Crystal record: Mg2CaHgS4 (R3m)

This crystal was derived from Mg2CdZnO4 (R3m; itself made from ZnO by substitution) by replacing Cd by Ge, then replacing Zn by Hg, then replacing Ge by Ca, then replacing O by S.

The DFT code relaxed the cell in PBE, with the DFT code's soft PAW datasets, plane waves to 420 eV, Gaussian smearing of 0.1 eV. That geometry also served for r2SCAN. A copy was also relaxed with the machine-learned potential SevenNet-l3i5.

Computing times, on virtual CPUs of a shared Intel Xeon (Granite Rapids) server
Method | k-points | One run
PBE | 7×7×7 | 31 s on 1 CPU
r2SCAN | 7×7×7 | 65 s on 1 CPU
SevenNet-l3i5 | n/a | under 1 s on 1 CPU
One run is the wall time to compute the 8-atom cell from scratch, at fixed geometry with those k-points, plus any analysis of its bands, orbitals and charges, which differs between methods.

A machine-learned potential finds that this structure, once disturbed, distorts and gains at least 43 meV per atom. Spin-orbit coupling is left out of the properties listed below, though the crystal holds Hg. The formation energy's elemental references include the S8 molecule.

The crystal is trigonal (R3m). Its primitive cell in JSON:
{"lattice_angstrom": [[-3.8622, 0.0, 0.0], [1.9311, -3.3447, 0.0], [1.9311, 1.1149, 12.5349]], "species": ["S", "S", "S", "S", "Mg", "Mg", "Hg", "Ca"], "fractional": [[0.2393, 0.6197, 0.859], [0.7507, 0.8754, 0.6261], [0.262, 0.131, 0.393], [0.7476, 0.3738, 0.1213], [0.496, 0.248, 0.744], [0.0055, 0.5028, 0.5083], [0.9947, 0.9973, 0.992], [0.5042, 0.7521, 0.2563]]}

Method | Band gap (eV) | Formation energy (eV/atom) | Volume per atom (Å³) | Harmonic-mean electron mass (m_e)
PBE | 1.27 | −1.203 | 20.24 | 0.417
SevenNet-l3i5 | n/a | −1.182 | 20.35 | n/a
r2SCAN | 1.64 | n/a | n/a | n/a

In PBE the gap is indirect; the valence edge is mainly S p; the conduction edge is mainly Hg s and S p.

At 0 K, SevenNet-l3i5 finds it unstable against strain.